Relaxed structures: LaPd6Bi

In LaPd6Bi, one Pd atom in 24 (next to 4 La and 8 Pd) was replaced by Li, Ni or Au. All runs used one cell of 32 atoms, in which the atoms and the lattice relaxed.

Li substituting for Pd (next to 4 La and 8 Pd) in LaPd6Bi (P4/mmm), 1 in 24, relaxed in r2SCAN:
{"group": "I4/mmm", "cell": {"a": 8.378, "c": 16.315}, "sites": [["Bi", "8f", 0.25, 0.25, 0.25], ["La", "8h", 0.2457, 0.2457, 0], ["Li", "2b", 0, 0, 0.5], ["Pd", "2a", 0, 0, 0], ["Pd", "4c", 0, 0.5, 0], ["Pd", "4d", 0, 0.5, 0.25], ["Pd", "4e", 0, 0, 0.2512], ["Pd", "16n", 0, 0.2477, 0.3735], ["Pd", "16n", 0, 0.2509, 0.1291]]}

Li substituting for Pd (next to 4 La and 8 Pd) in LaPd6Bi (P4/mmm), 1 in 24, relaxed in PBEsol:
{"group": "I4/mmm", "cell": {"a": 8.269, "c": 16.238}, "sites": [["Bi", "8f", 0.25, 0.25, 0.25], ["La", "8h", 0.2465, 0.2465, 0], ["Li", "2b", 0, 0, 0.5], ["Pd", "2a", 0, 0, 0], ["Pd", "4c", 0, 0.5, 0], ["Pd", "4d", 0, 0.5, 0.25], ["Pd", "4e", 0, 0, 0.2511], ["Pd", "16n", 0, 0.2483, 0.3736], ["Pd", "16n", 0, 0.2507, 0.1283]]}

Li substituting for Pd (next to 4 La and 8 Pd) in LaPd6Bi (P4/mmm), 1 in 24, relaxed in HSE06:
{"group": "I4/mmm", "cell": {"a": 8.374, "c": 16.263}, "sites": [["Bi", "8f", 0.25, 0.25, 0.25], ["La", "8h", 0.2452, 0.2452, 0.5], ["Li", "2a", 0, 0, 0], ["Pd", "2b", 0, 0, 0.5], ["Pd", "4c", 0, 0.5, 0], ["Pd", "4d", 0, 0.5, 0.25], ["Pd", "4e", 0, 0, 0.2488], ["Pd", "16n", 0, 0.2477, 0.1266], ["Pd", "16n", 0, 0.2509, 0.3706]]}

Ni substituting for Pd (next to 4 La and 8 Pd) in LaPd6Bi (P4/mmm), 1 in 24, relaxed in r2SCAN:
{"group": "I4/mmm", "cell": {"a": 8.315, "c": 16.443}, "sites": [["Bi", "8f", 0.25, 0.25, 0.25], ["La", "8h", 0.2481, 0.2481, 0.5], ["Ni", "2b", 0, 0, 0.5], ["Pd", "2a", 0, 0, 0], ["Pd", "4c", 0, 0.5, 0], ["Pd", "4d", 0, 0.5, 0.25], ["Pd", "4e", 0, 0, 0.2494], ["Pd", "16n", 0, 0.2459, 0.3728], ["Pd", "16n", 0, 0.251, 0.1287]]}

Ni substituting for Pd (next to 4 La and 8 Pd) in LaPd6Bi (P4/mmm), 1 in 24, relaxed in PBEsol:
{"group": "I4/mmm", "cell": {"a": 8.222, "c": 16.314}, "sites": [["Bi", "8f", 0.25, 0.25, 0.25], ["La", "8h", 0.2479, 0.2479, 0.5], ["Ni", "2b", 0, 0, 0.5], ["Pd", "2a", 0, 0, 0], ["Pd", "4c", 0, 0.5, 0], ["Pd", "4d", 0, 0.5, 0.25], ["Pd", "4e", 0, 0, 0.2493], ["Pd", "16n", 0, 0.2465, 0.3731], ["Pd", "16n", 0, 0.2509, 0.128]]}

Ni substituting for Pd (next to 4 La and 8 Pd) in LaPd6Bi (P4/mmm), 1 in 24, relaxed in HSE06:
{"group": "I4/mmm", "cell": {"a": 8.302, "c": 16.424}, "sites": [["Bi", "8f", 0.25, 0.25, 0.25], ["La", "8h", 0.2477, 0.2477, 0.5], ["Ni", "2b", 0, 0, 0.5], ["Pd", "2a", 0, 0, 0], ["Pd", "4c", 0, 0.5, 0], ["Pd", "4d", 0, 0.5, 0.25], ["Pd", "4e", 0, 0, 0.2495], ["Pd", "16n", 0, 0.2467, 0.3721], ["Pd", "16n", 0, 0.2508, 0.129]]}

Au substituting for Pd (next to 4 La and 8 Pd) in LaPd6Bi (P4/mmm), 1 in 24, relaxed in r2SCAN:
{"group": "I4/mmm", "cell": {"a": 8.399, "c": 16.318}, "sites": [["Au", "2b", 0, 0, 0.5], ["Bi", "8f", 0.25, 0.25, 0.25], ["La", "8h", 0.2453, 0.2453, 0], ["Pd", "2a", 0, 0, 0], ["Pd", "4c", 0, 0.5, 0], ["Pd", "4d", 0, 0.5, 0.25], ["Pd", "4e", 0, 0, 0.25], ["Pd", "16n", 0, 0.2504, 0.3721], ["Pd", "16n", 0, 0.2507, 0.1294]]}

Au substituting for Pd (next to 4 La and 8 Pd) in LaPd6Bi (P4/mmm), 1 in 24, relaxed in PBEsol:
{"group": "I4/mmm", "cell": {"a": 8.298, "c": 16.207}, "sites": [["Au", "2b", 0, 0, 0.5], ["Bi", "8f", 0.25, 0.25, 0.25], ["La", "8h", 0.2453, 0.2453, 0], ["Pd", "2a", 0, 0, 0], ["Pd", "4c", 0, 0.5, 0], ["Pd", "4d", 0, 0.5, 0.25], ["Pd", "4e", 0, 0, 0.2501], ["Pd", "16n", 0, 0.2504, 0.3726], ["Pd", "16n", 0, 0.2507, 0.1288]]}

Au substituting for Pd (next to 4 La and 8 Pd) in LaPd6Bi (P4/mmm), 1 in 24, relaxed in HSE06:
{"group": "I4/mmm", "cell": {"a": 8.389, "c": 16.284}, "sites": [["Au", "2b", 0, 0, 0.5], ["Bi", "8f", 0.25, 0.25, 0.25], ["La", "8h", 0.245, 0.245, 0], ["Pd", "2a", 0, 0, 0], ["Pd", "4c", 0, 0.5, 0], ["Pd", "4d", 0, 0.5, 0.25], ["Pd", "4e", 0, 0, 0.25], ["Pd", "16n", 0, 0.2498, 0.372], ["Pd", "16n", 0, 0.2508, 0.1298]]}
